Relaxed structures: C10H14O4Pt

Biaxial strain was applied to C10H14O4Pt in the (001) plane. Positive strain is tensile. The atoms and the rest of the lattice relaxed, so that the only stress is the imposed one.

C10H14O4Pt (P-1), relaxed in HSE06+D3 (VASP):
{"group": "P-1", "cell": {"a": 5.79, "b": 6.889, "c": 7.891, "alpha": 80.65, "beta": 70.4, "gamma": 66.18}, "sites": [["C", "2i", 0.1844, 0.1801, 0.2092], ["C", "2i", 0.2206, 0.201, 0.3833], ["C", "2i", 0.2783, 0.2855, 0.8829], ["C", "2i", 0.2814, 0.2917, 0.0576], ["C", "2i", 0.4111, 0.4064, 0.7361], ["H", "2i", 0.105, 0.1322, 0.4959], ["H", "2i", 0.1662, 0.3676, 0.4068], ["H", "2i", 0.3555, 0.4158, 0.6156], ["H", "2i", 0.3588, 0.566, 0.7776], ["H", "2i", 0.373, 0.3919, 0.0771], ["H", "2i", 0.3746, 0.6763, 0.2945], ["H", "2i", 0.4296, 0.1191, 0.3753], ["O", "2i", 0.0667, 0.0557, 0.2149], ["O", "2i", 0.1763, 0.1805, 0.8319], ["Pt", "1a", 0, 0, 0]]}

C10H14O4Pt (P-1), -0.8% biaxial strain in the (001) plane, relaxed in HSE06+D3 (VASP):
{"group": "P-1", "cell": {"a": 5.742, "b": 6.833, "c": 7.908, "alpha": 80.18, "beta": 70.94, "gamma": 66.18}, "sites": [["C", "2i", 0.1865, 0.1816, 0.2079], ["C", "2i", 0.2222, 0.2035, 0.3817], ["C", "2i", 0.2812, 0.2868, 0.8818], ["C", "2i", 0.2851, 0.2929, 0.056], ["C", "2i", 0.4144, 0.4085, 0.7347], ["H", "2i", 0.1087, 0.1315, 0.4935], ["H", "2i", 0.1634, 0.372, 0.4044], ["H", "2i", 0.3581, 0.4171, 0.6144], ["H", "2i", 0.362, 0.5698, 0.7738], ["H", "2i", 0.3704, 0.6746, 0.2939], ["H", "2i", 0.3779, 0.3939, 0.0748], ["H", "2i", 0.4324, 0.1241, 0.3754], ["O", "2i", 0.067, 0.0565, 0.2143], ["O", "2i", 0.1776, 0.1812, 0.8314], ["Pt", "1a", 0, 0, 0]]}

C10H14O4Pt (P-1), -0.8% biaxial strain in the (001) plane, relaxed in rVV10 (our DFT code):
{"group": "P-1", "cell": {"a": 5.73, "b": 6.792, "c": 7.907, "alpha": 83.33, "beta": 70.46, "gamma": 65.05}, "sites": [["C", "2i", 0.1689, 0.412, 0.2657], ["C", "2i", 0.3702, 0.8182, 0.2112], ["C", "2i", 0.4196, 0.2925, 0.9427], ["C", "2i", 0.4267, 0.2888, 0.1187], ["C", "2i", 0.4289, 0.7961, 0.3861], ["H", "2i", 0.0336, 0.3272, 0.2947], ["H", "2i", 0.0627, 0.5773, 0.2247], ["H", "2i", 0.2146, 0.4203, 0.3878], ["H", "2i", 0.2246, 0.393, 0.9234], ["H", "2i", 0.2424, 0.867, 0.4991], ["H", "2i", 0.4403, 0.1199, 0.6215], ["H", "2i", 0.4598, 0.3756, 0.5898], ["O", "2i", 0.1218, 0.9445, 0.2194], ["O", "2i", 0.3636, 0.8165, 0.8277], ["Pt", "1a", 0, 0, 0]]}

C10H14O4Pt (P-1), -0.8% biaxial strain in the (001) plane, relaxed in r2SCAN+D3(BJ) (our DFT code):
{"group": "P-1", "cell": {"a": 5.692, "b": 6.765, "c": 7.919, "alpha": 80.36, "beta": 70.77, "gamma": 65.31}, "sites": [["C", "2i", 0.1892, 0.1799, 0.2072], ["C", "2i", 0.226, 0.2036, 0.3804], ["C", "2i", 0.2821, 0.2868, 0.8806], ["C", "2i", 0.2884, 0.2906, 0.0546], ["C", "2i", 0.4146, 0.4108, 0.7346], ["H", "2i", 0.1128, 0.1315, 0.4924], ["H", "2i", 0.1634, 0.3752, 0.4028], ["H", "2i", 0.3538, 0.5759, 0.7744], ["H", "2i", 0.3622, 0.4166, 0.6132], ["H", "2i", 0.3662, 0.6711, 0.2921], ["H", "2i", 0.3837, 0.3908, 0.0731], ["H", "2i", 0.4402, 0.1234, 0.3728], ["O", "2i", 0.0675, 0.0545, 0.2152], ["O", "2i", 0.1764, 0.1823, 0.8294], ["Pt", "1a", 0, 0, 0]]}

C10H14O4Pt (P-1), -0.8% biaxial strain in the (001) plane, relaxed in r2SCAN+rVV10 (our DFT code):
{"group": "P-1", "cell": {"a": 5.655, "b": 6.716, "c": 7.916, "alpha": 83.8, "beta": 70.85, "gamma": 65.38}, "sites": [["C", "2i", 0.1737, 0.4122, 0.2658], ["C", "2i", 0.3704, 0.82, 0.2069], ["C", "2i", 0.4199, 0.2913, 0.9458], ["C", "2i", 0.4307, 0.2878, 0.1198], ["C", "2i", 0.432, 0.7961, 0.3799], ["H", "2i", 0.0366, 0.3277, 0.2939], ["H", "2i", 0.0679, 0.5777, 0.2251], ["H", "2i", 0.2214, 0.4202, 0.3866], ["H", "2i", 0.2236, 0.3922, 0.9274], ["H", "2i", 0.2461, 0.868, 0.4922], ["H", "2i", 0.433, 0.1222, 0.6278], ["H", "2i", 0.4585, 0.3769, 0.5979], ["O", "2i", 0.1226, 0.946, 0.2151], ["O", "2i", 0.3581, 0.8169, 0.8291], ["Pt", "1a", 0, 0, 0]]}

C10H14O4Pt (P-1), -1.6% biaxial strain in the (001) plane, relaxed in HSE06+D3 (VASP):
{"group": "P-1", "cell": {"a": 5.695, "b": 6.775, "c": 7.929, "alpha": 79.93, "beta": 71.53, "gamma": 66.14}, "sites": [["C", "2i", 0.188, 0.1833, 0.2071], ["C", "2i", 0.223, 0.2067, 0.3806], ["C", "2i", 0.2842, 0.2874, 0.8816], ["C", "2i", 0.2885, 0.2939, 0.0552], ["C", "2i", 0.4185, 0.4092, 0.735], ["H", "2i", 0.113, 0.1305, 0.4911], ["H", "2i", 0.1575, 0.3773, 0.4033], ["H", "2i", 0.3609, 0.5739, 0.7705], ["H", "2i", 0.3654, 0.6718, 0.2887], ["H", "2i", 0.3666, 0.4128, 0.6136], ["H", "2i", 0.3827, 0.3953, 0.0737], ["H", "2i", 0.4346, 0.1314, 0.3754], ["O", "2i", 0.0666, 0.0578, 0.2138], ["O", "2i", 0.1791, 0.1813, 0.8314], ["Pt", "1a", 0, 0, 0]]}

C10H14O4Pt (P-1), -1.6% biaxial strain in the (001) plane, relaxed in rVV10 (our DFT code):
{"group": "P-1", "cell": {"a": 5.683, "b": 6.732, "c": 7.929, "alpha": 84.22, "beta": 71.09, "gamma": 65.07}, "sites": [["C", "2i", 0.1635, 0.4132, 0.2655], ["C", "2i", 0.373, 0.8165, 0.2105], ["C", "2i", 0.4155, 0.294, 0.9433], ["C", "2i", 0.4229, 0.2897, 0.1189], ["C", "2i", 0.4324, 0.7937, 0.3851], ["H", "2i", 0.0248, 0.3314, 0.2881], ["H", "2i", 0.0597, 0.5823, 0.2289], ["H", "2i", 0.2092, 0.4152, 0.389], ["H", "2i", 0.2186, 0.3948, 0.9244], ["H", "2i", 0.2447, 0.8672, 0.497], ["H", "2i", 0.4342, 0.1238, 0.6208], ["H", "2i", 0.4577, 0.3799, 0.5917], ["O", "2i", 0.1223, 0.9435, 0.219], ["O", "2i", 0.3656, 0.8161, 0.8278], ["Pt", "1a", 0, 0, 0]]}

C10H14O4Pt (P-1), -1.6% biaxial strain in the (001) plane, relaxed in r2SCAN+D3(BJ) (our DFT code):
{"group": "P-1", "cell": {"a": 5.646, "b": 6.708, "c": 7.938, "alpha": 80.15, "beta": 71.33, "gamma": 65.27}, "sites": [["C", "2i", 0.1907, 0.1817, 0.2065], ["C", "2i", 0.2274, 0.2064, 0.3793], ["C", "2i", 0.285, 0.2875, 0.8805], ["C", "2i", 0.2914, 0.2919, 0.054], ["C", "2i", 0.419, 0.4115, 0.7349], ["H", "2i", 0.1144, 0.1329, 0.4905], ["H", "2i", 0.1629, 0.3798, 0.4008], ["H", "2i", 0.3525, 0.58, 0.7709], ["H", "2i", 0.3613, 0.6679, 0.2864], ["H", "2i", 0.3721, 0.4115, 0.6124], ["H", "2i", 0.3882, 0.3925, 0.0723], ["H", "2i", 0.4427, 0.1265, 0.3735], ["O", "2i", 0.0674, 0.0557, 0.2148], ["O", "2i", 0.1777, 0.1825, 0.8295], ["Pt", "1a", 0, 0, 0]]}

C10H14O4Pt (P-1), -1.6% biaxial strain in the (001) plane, relaxed in r2SCAN+rVV10 (our DFT code):
{"group": "P-1", "cell": {"a": 5.608, "b": 6.656, "c": 7.934, "alpha": 84.52, "beta": 71.41, "gamma": 65.39}, "sites": [["C", "2i", 0.1685, 0.4132, 0.2655], ["C", "2i", 0.3735, 0.8184, 0.2063], ["C", "2i", 0.4156, 0.2926, 0.9463], ["C", "2i", 0.4269, 0.2886, 0.1199], ["C", "2i", 0.4358, 0.7937, 0.379], ["H", "2i", 0.0285, 0.3309, 0.2886], ["H", "2i", 0.0645, 0.5822, 0.2284], ["H", "2i", 0.2166, 0.4162, 0.3874], ["H", "2i", 0.2175, 0.3939, 0.928], ["H", "2i", 0.2489, 0.8686, 0.4903], ["H", "2i", 0.4258, 0.1268, 0.6273], ["H", "2i", 0.4571, 0.3812, 0.5991], ["O", "2i", 0.1234, 0.9451, 0.2147], ["O", "2i", 0.36, 0.8167, 0.8292], ["Pt", "1a", 0, 0, 0]]}

C10H14O4Pt (P-1), -2.4% biaxial strain in the (001) plane, relaxed in HSE06+D3 (VASP):
{"group": "P-1", "cell": {"a": 5.65, "b": 6.722, "c": 7.939, "alpha": 79.8, "beta": 71.92, "gamma": 66.19}, "sites": [["C", "2i", 0.1891, 0.1844, 0.207], ["C", "2i", 0.2251, 0.2075, 0.3803], ["C", "2i", 0.2842, 0.2901, 0.8821], ["C", "2i", 0.2887, 0.2967, 0.0555], ["C", "2i", 0.4182, 0.4133, 0.7359], ["H", "2i", 0.1113, 0.1333, 0.4904], ["H", "2i", 0.1636, 0.3792, 0.4013], ["H", "2i", 0.3626, 0.5786, 0.7714], ["H", "2i", 0.3628, 0.4188, 0.6153], ["H", "2i", 0.3644, 0.6696, 0.2884], ["H", "2i", 0.3823, 0.3998, 0.0741], ["H", "2i", 0.4375, 0.1283, 0.377], ["O", "2i", 0.0678, 0.0571, 0.2136], ["O", "2i", 0.1789, 0.1828, 0.8317], ["Pt", "1a", 0, 0, 0]]}

C10H14O4Pt (P-1), -2.4% biaxial strain in the (001) plane, relaxed in rVV10 (our DFT code):
{"group": "P-1", "cell": {"a": 5.638, "b": 6.682, "c": 7.949, "alpha": 79.74, "beta": 71.54, "gamma": 65.05}, "sites": [["C", "2i", 0.1918, 0.1842, 0.2096], ["C", "2i", 0.2283, 0.2075, 0.3838], ["C", "2i", 0.2884, 0.2921, 0.881], ["C", "2i", 0.2928, 0.2957, 0.056], ["C", "2i", 0.4233, 0.4175, 0.7347], ["H", "2i", 0.1144, 0.1322, 0.4949], ["H", "2i", 0.1623, 0.3827, 0.4063], ["H", "2i", 0.3548, 0.666, 0.2887], ["H", "2i", 0.3601, 0.5871, 0.7709], ["H", "2i", 0.3712, 0.4216, 0.6124], ["H", "2i", 0.3885, 0.3982, 0.0748], ["H", "2i", 0.4451, 0.126, 0.3795], ["O", "2i", 0.0674, 0.0559, 0.2183], ["O", "2i", 0.1819, 0.1853, 0.8279], ["Pt", "1a", 0, 0, 0]]}

C10H14O4Pt (P-1), -2.4% biaxial strain in the (001) plane, relaxed in r2SCAN+D3(BJ) (our DFT code):
{"group": "P-1", "cell": {"a": 5.601, "b": 6.656, "c": 7.948, "alpha": 79.96, "beta": 71.81, "gamma": 65.31}, "sites": [["C", "2i", 0.1924, 0.1826, 0.2063], ["C", "2i", 0.2294, 0.2077, 0.3789], ["C", "2i", 0.286, 0.2896, 0.8808], ["C", "2i", 0.2931, 0.2937, 0.0541], ["C", "2i", 0.4195, 0.4149, 0.7356], ["H", "2i", 0.1175, 0.1321, 0.4893], ["H", "2i", 0.1625, 0.3826, 0.4001], ["H", "2i", 0.3542, 0.5845, 0.7711], ["H", "2i", 0.3595, 0.6657, 0.2856], ["H", "2i", 0.3699, 0.4161, 0.6136], ["H", "2i", 0.3896, 0.3958, 0.0724], ["H", "2i", 0.4459, 0.1289, 0.3741], ["O", "2i", 0.0685, 0.0553, 0.2146], ["O", "2i", 0.1781, 0.1836, 0.8296], ["Pt", "1a", 0, 0, 0]]}

C10H14O4Pt (P-1), -2.4% biaxial strain in the (001) plane, relaxed in r2SCAN+rVV10 (our DFT code):
{"group": "P-1", "cell": {"a": 5.564, "b": 6.607, "c": 7.952, "alpha": 85.01, "beta": 71.87, "gamma": 65.37}, "sites": [["C", "2i", 0.1644, 0.4158, 0.2648], ["C", "2i", 0.3764, 0.8171, 0.2059], ["C", "2i", 0.4118, 0.2943, 0.9465], ["C", "2i", 0.4237, 0.2902, 0.1196], ["C", "2i", 0.4394, 0.7915, 0.3783], ["H", "2i", 0.0235, 0.3332, 0.2868], ["H", "2i", 0.0593, 0.5863, 0.229], ["H", "2i", 0.2124, 0.3971, 0.9282], ["H", "2i", 0.214, 0.4181, 0.3864], ["H", "2i", 0.2509, 0.8666, 0.4888], ["H", "2i", 0.4224, 0.128, 0.6262], ["H", "2i", 0.452, 0.3847, 0.601], ["O", "2i", 0.1244, 0.9449, 0.2143], ["O", "2i", 0.3615, 0.816, 0.8294], ["Pt", "1a", 0, 0, 0]]}

C10H14O4Pt (P-1), -2.4% biaxial strain in the (001) plane, other dimensions held, relaxed in HSE06+D3 (VASP):
{"group": "P-1", "cell": {"a": 5.649, "b": 6.723, "c": 7.87, "alpha": 80.83, "beta": 70.86, "gamma": 66.18}, "sites": [["C", "2i", 0.1879, 0.1844, 0.2099], ["C", "2i", 0.2239, 0.2073, 0.3846], ["C", "2i", 0.2842, 0.2899, 0.8827], ["C", "2i", 0.2871, 0.2971, 0.0579], ["C", "2i", 0.4192, 0.4127, 0.7358], ["H", "2i", 0.1075, 0.1353, 0.4962], ["H", "2i", 0.1645, 0.3784, 0.4084], ["H", "2i", 0.3606, 0.5782, 0.7749], ["H", "2i", 0.3617, 0.6694, 0.2915], ["H", "2i", 0.3658, 0.4169, 0.6144], ["H", "2i", 0.3797, 0.4007, 0.0775], ["H", "2i", 0.4376, 0.1257, 0.3777], ["O", "2i", 0.0675, 0.0569, 0.2158], ["O", "2i", 0.1799, 0.1823, 0.8311], ["Pt", "1a", 0, 0, 0]]}

C10H14O4Pt (P-1), -2.4% biaxial strain in the (001) plane, other dimensions held, relaxed in rVV10 (our DFT code):
{"group": "P-1", "cell": {"a": 5.637, "b": 6.684, "c": 7.867, "alpha": 80.97, "beta": 70.31, "gamma": 65.06}, "sites": [["C", "2i", 0.1897, 0.1852, 0.2128], ["C", "2i", 0.2278, 0.2073, 0.3882], ["C", "2i", 0.2873, 0.2923, 0.8813], ["C", "2i", 0.2891, 0.2976, 0.0585], ["C", "2i", 0.4247, 0.4159, 0.7339], ["H", "2i", 0.1097, 0.1358, 0.5014], ["H", "2i", 0.1668, 0.3815, 0.4138], ["H", "2i", 0.3513, 0.6689, 0.294], ["H", "2i", 0.3609, 0.5853, 0.7745], ["H", "2i", 0.3732, 0.4201, 0.6108], ["H", "2i", 0.3841, 0.4003, 0.078], ["H", "2i", 0.4464, 0.121, 0.3792], ["O", "2i", 0.0665, 0.0563, 0.2208], ["O", "2i", 0.1821, 0.1849, 0.8269], ["Pt", "1a", 0, 0, 0]]}

C10H14O4Pt (P-1), -2.4% biaxial strain in the (001) plane, other dimensions held, relaxed in r2SCAN+D3(BJ) (our DFT code):
{"group": "P-1", "cell": {"a": 5.6, "b": 6.657, "c": 7.882, "alpha": 81.04, "beta": 70.6, "gamma": 65.32}, "sites": [["C", "2i", 0.1912, 0.1826, 0.2089], ["C", "2i", 0.229, 0.2067, 0.3827], ["C", "2i", 0.2853, 0.2899, 0.8812], ["C", "2i", 0.2909, 0.2946, 0.0561], ["C", "2i", 0.4205, 0.4144, 0.7351], ["H", "2i", 0.1129, 0.1346, 0.4949], ["H", "2i", 0.1664, 0.3808, 0.4067], ["H", "2i", 0.3541, 0.5836, 0.7749], ["H", "2i", 0.3566, 0.6669, 0.2904], ["H", "2i", 0.3712, 0.4157, 0.6127], ["H", "2i", 0.3865, 0.3971, 0.0752], ["H", "2i", 0.4471, 0.1238, 0.374], ["O", "2i", 0.0683, 0.0549, 0.2165], ["O", "2i", 0.1783, 0.1836, 0.8291], ["Pt", "1a", 0, 0, 0]]}

C10H14O4Pt (P-1), -2.4% biaxial strain in the (001) plane, other dimensions held, relaxed in r2SCAN+rVV10 (our DFT code):
{"group": "P-1", "cell": {"a": 5.563, "b": 6.609, "c": 7.876, "alpha": 83.17, "beta": 70.69, "gamma": 65.38}, "sites": [["C", "2i", 0.1633, 0.4149, 0.2662], ["C", "2i", 0.375, 0.8171, 0.2086], ["C", "2i", 0.4129, 0.295, 0.9447], ["C", "2i", 0.4237, 0.2904, 0.1197], ["C", "2i", 0.4376, 0.7926, 0.3824], ["H", "2i", 0.0203, 0.3327, 0.2909], ["H", "2i", 0.0605, 0.5857, 0.2273], ["H", "2i", 0.2118, 0.4155, 0.3889], ["H", "2i", 0.2138, 0.3976, 0.9259], ["H", "2i", 0.2487, 0.8658, 0.4947], ["H", "2i", 0.4245, 0.1248, 0.6263], ["H", "2i", 0.4523, 0.3831, 0.5939], ["O", "2i", 0.1233, 0.9451, 0.2166], ["O", "2i", 0.362, 0.8158, 0.8284], ["Pt", "1a", 0, 0, 0]]}
